Relaxed structures: VMoNbS6

In VMoNbS6, every Mo atom was replaced by Ti, Sn, W or Re. Each began in the structure of VMoNbS6, and the atoms and the lattice relaxed within its symmetry.

VMoNbS6 (Cm), relaxed in rev-vdW-DF2 (VASP):
{"group": "Cm", "cell": {"a": 16.696, "b": 3.219, "c": 6.246, "beta": 107.51}, "sites": [["Mo", "2a", 0.1639, 0.5, 0.9991], ["Nb", "2a", 0.3306, 0, 0.9994], ["S", "2a", 0.0798, 0, 0.7384], ["S", "2a", 0.1384, 0, 0.2594], ["S", "2a", 0.2449, 0.5, 0.7337], ["S", "2a", 0.3048, 0.5, 0.2668], ["S", "2a", 0.4206, 0, 0.7523], ["S", "2a", 0.4764, 0, 0.2467], ["V", "2a", 0.0068, 0, 0.9983]]}

VSnNbS6 (Cm), spin-polarized, relaxed in rev-vdW-DF2 (VASP):
{"group": "Cm", "cell": {"a": 17.791, "b": 3.379, "c": 6.541, "beta": 111.03}, "sites": [["Nb", "2a", 0.1656, 0.5, 0.0664], ["S", "2a", 0.0317, 0.5, 0.7683], ["S", "2a", 0.0711, 0.5, 0.2566], ["S", "2a", 0.1863, 0, 0.7914], ["S", "2a", 0.2437, 0, 0.3076], ["S", "2a", 0.377, 0.5, 0.6922], ["S", "2a", 0.416, 0.5, 0.2069], ["Sn", "2a", 0.3361, 0, 0.9219], ["V", "2a", 0.0065, 0, 0.9945]]}
